Relaxed structures: KPO2H2

One point defect at a time was put into KPO2H2: H vacancy; O vacancy; K vacancy. The perfect cell has 24 atoms. Its lattice was held, and the atoms relaxed.

KPO2H2 (C2/c), relaxed in r2SCAN+D3(BJ)-ATM:
{"group": "C2/c", "cell": {"a": 7.312, "b": 7.12, "c": 7.11, "beta": 117.72}, "sites": [["H", "8f", 0.1333, 0.4519, 0.9097], ["K", "4e", 0, 0.1424, 0.25], ["O", "8f", 0.1232, 0.2168, 0.6663], ["P", "4e", 0, 0.3263, 0.75]]}

A neutral H vacancy in KPO2H2 (C2/c), 24-atom cell, spin-polarized, relaxed in HSE06:
23
Lattice="7.3532 0 0.0428 0 -7.4771 0 -0.5267 -3.7386 -6.5387" pbc="T T T"
H 5.566 -7.98 -5.86
H 1.898 -4.236 -5.85
O -0.148 -9.653 -5.488
O 3.518 -5.94 -5.472
P 6.051 -8.875 -4.874
K 2.372 -8.624 -4.881
P 2.378 -5.16 -4.861
K 6.02 -4.803 -4.87
O 4.891 -9.644 -4.302
O 1.186 -5.919 -4.326
H 6.542 -7.982 -3.889
H 3.962 -6.957 -2.616
H 0.313 -3.228 -2.606
O 5.618 -5.306 -2.185
O 1.934 -1.541 -2.188
K 0.787 -6.385 -1.629
P 4.458 -6.08 -1.62
K 4.446 -2.678 -1.643
P 0.784 -2.325 -1.62
O 3.308 -5.312 -1.028
O 6.967 -1.567 -1.013
H 4.947 -6.992 -0.651
H 1.279 -3.211 -0.63

A neutral H vacancy in KPO2H2 (C2/c), 24-atom cell, spin-polarized, relaxed in PBEsol:
23
Lattice="7.2914 0 -0.0009 0 -7.2957 0 -0.484 -3.6478 -6.3909" pbc="T T T"
H 5.562 -7.723 -5.814
H 1.923 -4.079 -5.791
O 3.551 -5.791 -5.356
O -0.088 -9.414 -5.348
P 6.03 -8.624 -4.801
K 2.379 -8.403 -4.782
P 2.393 -4.996 -4.76
K 6.002 -4.675 -4.795
O 1.178 -5.767 -4.252
O 4.85 -9.402 -4.249
H 6.506 -7.724 -3.791
H 3.943 -6.847 -2.633
H 0.342 -3.215 -2.585
O 5.606 -5.182 -2.155
O 1.955 -1.497 -2.129
K 0.786 -6.232 -1.596
P 4.426 -5.965 -1.611
K 4.413 -2.621 -1.635
P 0.787 -2.294 -1.579
O 3.258 -5.187 -1.036
O 6.881 -1.53 -1.046
H 4.9 -6.887 -0.619
H 1.268 -3.177 -0.555

A neutral H vacancy in KPO2H2 (C2/c), 24-atom cell, spin-polarized, relaxed in r2SCAN:
23
Lattice="7.326 0 -0.0449 0 -7.2384 0 -0.4477 -3.6192 -6.377" pbc="T T T"
H 5.616 -7.617 -5.824
H 1.962 -3.991 -5.776
O 3.58 -5.7 -5.372
O -0.079 -9.298 -5.339
P 6.085 -8.514 -4.829
K 2.418 -8.312 -4.791
P 2.433 -4.911 -4.773
K 6.062 -4.631 -4.823
O 4.918 -9.289 -4.274
O 1.235 -5.678 -4.249
H 6.561 -7.621 -3.835
H 3.982 -6.844 -2.626
H 0.339 -3.229 -2.579
O 5.629 -5.181 -2.182
O 1.954 -1.532 -2.147
K 4.444 -2.608 -1.66
K 0.803 -6.195 -1.599
P 4.462 -5.958 -1.627
P 0.796 -2.32 -1.59
O 3.303 -5.182 -1.057
O 6.945 -1.555 -1.087
H 4.936 -6.864 -0.644
H 1.279 -3.204 -0.588

A neutral H vacancy in KPO2H2 (C2/c), 24-atom cell, spin-polarized, relaxed in r2SCAN+D3(BJ)-ATM:
23
Lattice="7.3114 0 -0.0794 0 -7.1203 0 -0.4165 -3.5602 -6.2901" pbc="T T T"
H 5.63 -7.451 -5.8
H 2.01 -3.858 -5.701
O -0.053 -9.126 -5.255
O 3.607 -5.585 -5.304
P 6.088 -8.342 -4.797
K 6.08 -4.552 -4.788
K 2.432 -8.162 -4.738
P 2.463 -4.792 -4.706
O 4.918 -9.122 -4.255
O 1.257 -5.559 -4.205
H 6.547 -7.446 -3.799
H 3.994 -6.777 -2.633
H 0.356 -3.217 -2.575
O 5.634 -5.115 -2.167
O 1.963 -1.522 -2.113
K 4.437 -2.572 -1.662
K 0.81 -6.099 -1.579
P 4.462 -5.895 -1.627
P 0.799 -2.314 -1.576
O 3.3 -5.117 -1.067
O 6.928 -1.548 -1.121
H 4.924 -6.803 -0.642
H 1.266 -3.201 -0.572

A neutral O vacancy in KPO2H2 (C2/c), 24-atom cell, relaxed in HSE06:
23
Lattice="7.3532 0 0.0428 0 -7.4771 0 -0.5267 -3.7386 -6.5387" pbc="T T T"
H 5.457 -7.919 -5.869
H 1.949 -4.219 -5.744
O -0.259 -9.608 -5.549
P 2.529 -5.301 -4.976
P 5.975 -8.81 -4.894
K 2.244 -8.705 -4.846
K 6.323 -4.749 -4.806
O 1.331 -6.083 -4.353
O 4.836 -9.555 -4.259
H 2.962 -4.352 -3.977
H 6.526 -7.91 -3.946
H 3.919 -6.878 -2.613
H 0.226 -3.243 -2.572
O 5.645 -5.29 -2.214
O 1.858 -1.573 -2.143
K 0.842 -6.394 -1.683
K 4.387 -2.631 -1.655
P 4.473 -6.024 -1.623
P 0.713 -2.363 -1.572
O 3.363 -5.221 -1.002
O 6.902 -1.615 -0.938
H 4.953 -6.96 -0.67
H 1.215 -3.27 -0.607

A neutral O vacancy in KPO2H2 (C2/c), 24-atom cell, relaxed in PBEsol:
23
Lattice="7.2914 0 -0.0009 0 -7.2957 0 -0.484 -3.6478 -6.3909" pbc="T T T"
H 5.444 -7.655 -5.801
H 1.996 -4.038 -5.646
O -0.199 -9.366 -5.429
P 2.551 -5.147 -4.866
P 5.955 -8.571 -4.819
K 2.26 -8.491 -4.751
K 6.27 -4.635 -4.747
O 1.317 -5.935 -4.289
O 4.8 -9.341 -4.213
H 6.493 -7.679 -3.833
H 2.953 -4.196 -3.83
H 3.873 -6.734 -2.667
H 0.277 -3.23 -2.555
O 5.629 -5.167 -2.181
O 1.902 -1.531 -2.087
K 0.838 -6.242 -1.652
P 4.426 -5.908 -1.628
K 4.375 -2.571 -1.634
P 0.738 -2.331 -1.535
O 3.306 -5.095 -1.006
O 6.837 -1.57 -0.985
H 4.878 -6.883 -0.675
H 1.219 -3.232 -0.531

A neutral O vacancy in KPO2H2 (C2/c), 24-atom cell, relaxed in r2SCAN:
23
Lattice="7.326 0 -0.0449 0 -7.2384 0 -0.4477 -3.6192 -6.377" pbc="T T T"
H 5.503 -7.539 -5.78
H 2.012 -3.975 -5.675
O -0.185 -9.246 -5.422
P 2.571 -5.043 -4.871
P 6.017 -8.469 -4.835
K 2.307 -8.402 -4.761
K 6.292 -4.594 -4.787
O 1.356 -5.84 -4.293
O 4.873 -9.248 -4.241
H 2.947 -4.079 -3.859
H 6.553 -7.603 -3.847
H 3.933 -6.774 -2.617
H 0.291 -3.216 -2.589
O 5.648 -5.168 -2.206
O 1.917 -1.552 -2.1
K 0.856 -6.198 -1.65
K 4.41 -2.567 -1.661
P 4.472 -5.91 -1.625
P 0.753 -2.347 -1.565
O 3.351 -5.101 -1.024
O 6.903 -1.588 -1.048
H 4.941 -6.839 -0.658
H 1.219 -3.266 -0.593

A neutral O vacancy in KPO2H2 (C2/c), 24-atom cell, relaxed in r2SCAN+D3(BJ)-ATM:
23
Lattice="7.3114 0 -0.0794 0 -7.1203 0 -0.4165 -3.5602 -6.2901" pbc="T T T"
H 5.522 -7.369 -5.736
H 2.058 -3.869 -5.641
O -0.157 -9.081 -5.342
P 6.027 -8.306 -4.794
P 2.594 -4.927 -4.814
K 6.273 -4.525 -4.761
K 2.328 -8.255 -4.709
O 1.365 -5.722 -4.263
O 4.878 -9.091 -4.218
H 6.552 -7.449 -3.795
H 2.94 -3.96 -3.799
H 3.947 -6.713 -2.612
H 0.32 -3.197 -2.592
O 5.65 -5.099 -2.189
O 1.936 -1.538 -2.066
K 0.862 -6.097 -1.632
P 4.471 -5.844 -1.618
K 4.412 -2.526 -1.649
P 0.764 -2.334 -1.556
O 6.893 -1.572 -1.091
O 3.344 -5.033 -1.033
H 4.931 -6.766 -0.642
H 1.209 -3.258 -0.581
